Relaxed structures: RbLiSnF6

One point defect at a time was put into RbLiSnF6: F vacancy; H interstitial. The perfect cell has 27 atoms. Its lattice was held, and the atoms relaxed.

RbLiSnF6 (P312), relaxed in r2SCAN+D3(BJ)-ATM:
{"group": "P312", "cell": {"a": 5.318, "c": 6.1}, "sites": [["F", "6l", 0.3815, 0.0087, 0.6824], ["Li", "1d", "1/3", "2/3", 0.5], ["Rb", "1a", 0, 0, 0], ["Sn", "1f", "2/3", "1/3", 0.5]]}

A neutral F vacancy in RbLiSnF6 (P312), 27-atom cell, spin-polarized, relaxed in HSE06:
26
Lattice="5.4069 0 6.1424 -2.7034 4.6825 6.1424 -2.7034 -4.6825 6.1424" pbc="T T T"
F -0.924 -1.723 4.157
F -1.046 1.709 4.214
Rb -2.647 -4.635 6.146
Rb -0.098 -0.13 6.251
F 1.162 1.65 8.035
F -1.73 2.842 8.014
F -1.633 -2.832 8.069
F 0.969 -1.926 8.145
F 3.408 0.047 8.11
F -2.095 0.098 8.095
Li 0.076 2.927 8.905
Li -2.653 -1.523 9.184
Sn 2.759 1.535 9.223
Sn -2.716 1.605 9.202
Sn -0.065 -3.146 9.337
Li 2.629 -1.6 9.253
F -1.014 -1.62 10.306
F 2.055 0.063 10.326
F -1.058 1.861 10.258
F 1.725 2.847 10.271
F 1.655 -2.874 10.422
F -3.332 0.146 10.362
Rb -0.059 0.05 12.317
F 0.986 -1.794 14.28
F -2.153 -0.07 14.342
F 1.051 1.761 14.272

A neutral F vacancy in RbLiSnF6 (P312), 27-atom cell, spin-polarized, relaxed in PBEsol:
26
Lattice="5.3868 0 6.0759 -2.6934 4.6651 6.0759 -2.6934 -4.6651 6.0759" pbc="T T T"
F -0.941 -1.715 4.131
F -1.031 1.717 4.191
Rb -2.639 -4.623 6.081
Rb -0.088 -0.115 6.165
F 1.141 1.633 7.93
F -1.712 2.848 7.92
F -1.647 -2.815 7.951
F 0.981 -1.887 8.027
F 3.407 0.029 8.016
F -2.068 0.083 7.991
Li 0.075 2.916 8.831
Li 2.632 -1.586 9.148
Li -2.657 -1.523 9.1
Sn 2.745 1.53 9.127
Sn -2.706 1.593 9.104
Sn -0.056 -3.129 9.215
F -1.029 -1.63 10.233
F 2.042 0.055 10.246
F -1.048 1.857 10.181
F 1.698 2.853 10.175
F 1.664 -2.868 10.326
F -3.327 0.119 10.263
Rb -0.059 0.043 12.182
F 0.982 -1.774 14.106
F -2.131 -0.083 14.149
F 1.039 1.753 14.09

A neutral F vacancy in RbLiSnF6 (P312), 27-atom cell, spin-polarized, relaxed in r2SCAN:
26
Lattice="5.3403 0 6.1321 -2.6702 4.6249 6.1321 -2.6702 -4.6249 6.1321" pbc="T T T"
F -0.946 -1.7 4.159
F -1.008 1.702 4.213
Rb -2.616 -4.589 6.137
Rb -0.084 -0.145 6.235
F -1.63 -2.803 8.045
F 1.128 1.619 8.022
F -1.698 2.837 8.018
F 0.963 -1.891 8.131
F 3.381 0.02 8.108
F -2.06 0.087 8.067
Li 0.075 2.901 8.919
Li 2.598 -1.575 9.23
Li -2.63 -1.501 9.17
Sn 2.727 1.518 9.212
Sn -2.689 1.581 9.188
Sn -0.068 -3.123 9.322
F -0.993 -1.571 10.271
F -3.309 0.107 10.334
F 2.021 0.055 10.329
F -1.039 1.838 10.264
F 1.688 2.842 10.253
F 1.649 -2.849 10.407
Rb -0.055 0.05 12.293
F 0.98 -1.756 14.244
F 1.019 1.743 14.233
F -2.097 -0.069 14.286

A neutral F vacancy in RbLiSnF6 (P312), 27-atom cell, spin-polarized, relaxed in r2SCAN+D3(BJ)-ATM:
26
Lattice="5.3182 0 6.0999 -2.6591 4.6057 6.0999 -2.6591 -4.6057 6.0999" pbc="T T T"
F -0.952 -1.692 4.14
F -0.998 1.698 4.199
Rb -2.607 -4.574 6.104
Rb -0.067 -0.147 6.195
F -1.629 -2.796 7.999
F -2.044 0.084 8.017
F 1.119 1.614 7.975
F -1.686 2.831 7.973
F 0.96 -1.883 8.086
F 3.366 0.015 8.062
Li 0.074 2.892 8.876
Li -2.619 -1.494 9.12
Sn -2.678 1.574 9.139
Li 2.586 -1.568 9.182
Sn 2.715 1.513 9.165
Sn -0.07 -3.116 9.276
F -0.992 -1.565 10.223
F -1.035 1.839 10.221
F 1.675 2.836 10.205
F -3.297 0.098 10.281
F 2.009 0.052 10.282
F 1.644 -2.838 10.36
Rb -0.056 0.05 12.227
F 1.011 1.736 14.149
F 0.979 -1.743 14.166
F -2.082 -0.072 14.201

A neutral H interstitial in RbLiSnF6 (P312), 27-atom cell, spin-polarized, relaxed in HSE06:
28
Lattice="5.4069 0 6.1424 -2.7034 4.6825 6.1424 -2.7034 -4.6825 6.1424" pbc="T T T"
F -0.958 -1.7 4.148
F 2.06 0.264 4.096
F -1.069 1.97 4.164
H -2.148 -1.175 4.912
Rb 0.057 0.358 6.084
F 0.838 -1.752 7.753
F -1.761 -2.82 8.034
F 1.011 2.025 7.999
F 3.154 0.05 8.068
F -1.974 0.165 8.117
F -1.778 3.035 8.094
Li 2.589 -1.652 8.493
Sn -0.075 -2.982 9.023
Li -2.827 -1.467 9.102
Li 0.011 3.301 9.109
Sn -2.669 1.659 9.173
Sn 2.595 1.683 9.255
F 1.672 -2.767 9.927
F -0.895 -1.626 10.177
F 1.65 3.213 10.229
F -3.426 0.216 10.264
F -1.077 1.851 10.307
F 2.646 -0.651 11.56
Rb 2.566 -4.498 12.216
Rb -0.074 -0.025 12.271
F -2.202 0.191 14.048
F 1.167 1.804 14.101
F 0.917 -1.792 14.185

A neutral H interstitial in RbLiSnF6 (P312), 27-atom cell, spin-polarized, relaxed in PBEsol:
28
Lattice="5.3868 0 6.0759 -2.6934 4.6651 6.0759 -2.6934 -4.6651 6.0759" pbc="T T T"
F 2.032 0.23 4.081
F -0.956 -1.712 4.177
F -1.041 1.965 4.155
Rb 0.054 0.35 6.033
F 0.833 -1.737 7.675
F -1.77 -2.822 7.927
F 1.003 2.034 7.878
F 3.178 0.019 7.967
F -1.969 0.143 7.996
F -1.786 3.037 8.005
Li 2.562 -1.651 8.442
Sn -0.085 -2.987 8.939
Li -2.8 -1.467 9.031
Li 0.006 3.269 9.035
Sn -2.661 1.635 9.081
Sn 2.602 1.673 9.15
F 1.662 -2.769 9.871
F -0.928 -1.621 10.09
F -3.405 0.181 10.184
F -1.051 1.827 10.209
F 1.619 3.178 10.171
H 3.28 -1.072 10.824
F 2.612 -0.462 11.208
Rb 2.56 -4.498 12.088
Rb -0.063 -0.035 12.143
F -2.182 0.167 13.891
F 0.947 -1.763 14.013
F 1.134 1.776 13.961

A neutral H interstitial in RbLiSnF6 (P312), 27-atom cell, spin-polarized, relaxed in r2SCAN:
28
Lattice="5.3403 0 6.1321 -2.6702 4.6249 6.1321 -2.6702 -4.6249 6.1321" pbc="T T T"
F -1.053 -1.59 3.977
F 2.044 0.253 4.101
F -1.03 1.932 4.154
Rb 0.058 0.311 6.06
F 0.868 -1.721 7.736
F -1.746 -2.787 8.012
F 3.126 0.084 7.981
F 0.954 1.956 8.026
F -1.735 3.04 8.036
F -1.888 0.159 8.119
Li 2.621 -1.614 8.518
Sn -0.059 -2.94 9.005
Li -2.783 -1.433 9.081
Sn -2.641 1.669 9.112
Li 0.002 3.268 9.119
Sn 2.562 1.637 9.249
F 1.685 -2.718 9.926
F -0.897 -1.581 10.153
F -3.412 0.248 10.227
F 1.631 3.167 10.23
F -1.105 1.919 10.317
H 3.17 -1.271 11.102
F 2.627 -0.87 11.775
Rb 2.515 -4.392 12.177
Rb -0.074 -0.006 12.223
F -2.142 0.166 14.033
F 1.161 1.766 13.983
F 0.881 -1.736 14.182

A neutral H interstitial in RbLiSnF6 (P312), 27-atom cell, spin-polarized, relaxed in r2SCAN+D3(BJ)-ATM:
28
Lattice="5.3182 0 6.0999 -2.6591 4.6057 6.0999 -2.6591 -4.6057 6.0999" pbc="T T T"
F -1.06 -1.568 3.943
F 2.043 0.249 4.091
F -1.02 1.923 4.139
Rb 0.062 0.303 6.025
F 0.87 -1.721 7.679
F 3.111 0.086 7.917
F -1.744 -2.778 7.966
F 0.938 1.936 7.993
F -1.722 3.038 7.988
F -1.866 0.156 8.079
Li 2.615 -1.607 8.464
Sn -0.057 -2.93 8.956
Li -2.772 -1.424 9.035
Sn -2.628 1.667 9.061
Li 0.003 3.252 9.082
Sn 2.551 1.62 9.206
F 1.687 -2.701 9.874
F -0.896 -1.571 10.101
F -3.401 0.249 10.176
F 1.62 3.14 10.195
F -1.104 1.926 10.278
H 3.145 -1.264 11.047
F 2.613 -0.871 11.732
Rb 2.504 -4.37 12.109
Rb -0.075 0.001 12.15
F 1.161 1.758 13.891
F -2.128 0.155 13.958
F 0.871 -1.723 14.109
